Relaxed structures: MnFeNi6

Biaxial strain was applied to MnFeNi6 in the (001) plane. Positive strain is tensile. The atoms and the rest of the lattice relaxed, so that the only stress is the imposed one.

MnFeNi6 (P4/mmm), -0.8% biaxial strain in the (001) plane, spin-polarized, relaxed in PBE (VASP):
{"group": "P4/mmm", "cell": {"a": 4.988, "c": 3.591}, "sites": [["Fe", "1a", 0, 0, 0], ["Mn", "1c", 0.5, 0.5, 0], ["Ni", "2f", 0, 0.5, 0], ["Ni", "4k", 0.2476, 0.2476, 0.5]]}

MnFeNi6 (P4/mmm), +0.8% biaxial strain in the (001) plane, spin-polarized, relaxed in PBE (VASP):
{"group": "P4/mmm", "cell": {"a": 5.068, "c": 3.529}, "sites": [["Fe", "1a", 0, 0, 0], ["Mn", "1c", 0.5, 0.5, 0], ["Ni", "2f", 0, 0.5, 0], ["Ni", "4k", 0.2471, 0.2471, 0.5]]}

MnFeNi6 (P4/mmm), +1.6% biaxial strain in the (001) plane, spin-polarized, relaxed in PBE (VASP):
{"group": "P4/mmm", "cell": {"a": 5.108, "c": 3.497}, "sites": [["Fe", "1a", 0, 0, 0], ["Mn", "1c", 0.5, 0.5, 0], ["Ni", "2f", 0, 0.5, 0], ["Ni", "4k", 0.2468, 0.2468, 0.5]]}

MnFeNi6 (P4/mmm), +1.6% biaxial strain in the (001) plane, other dimensions held, spin-polarized, relaxed in PBE (VASP):
{"group": "P4/mmm", "cell": {"a": 5.108, "c": 3.561}, "sites": [["Fe", "1a", 0, 0, 0], ["Mn", "1c", 0.5, 0.5, 0], ["Ni", "2f", 0, 0.5, 0], ["Ni", "4k", 0.2468, 0.2468, 0.5]]}
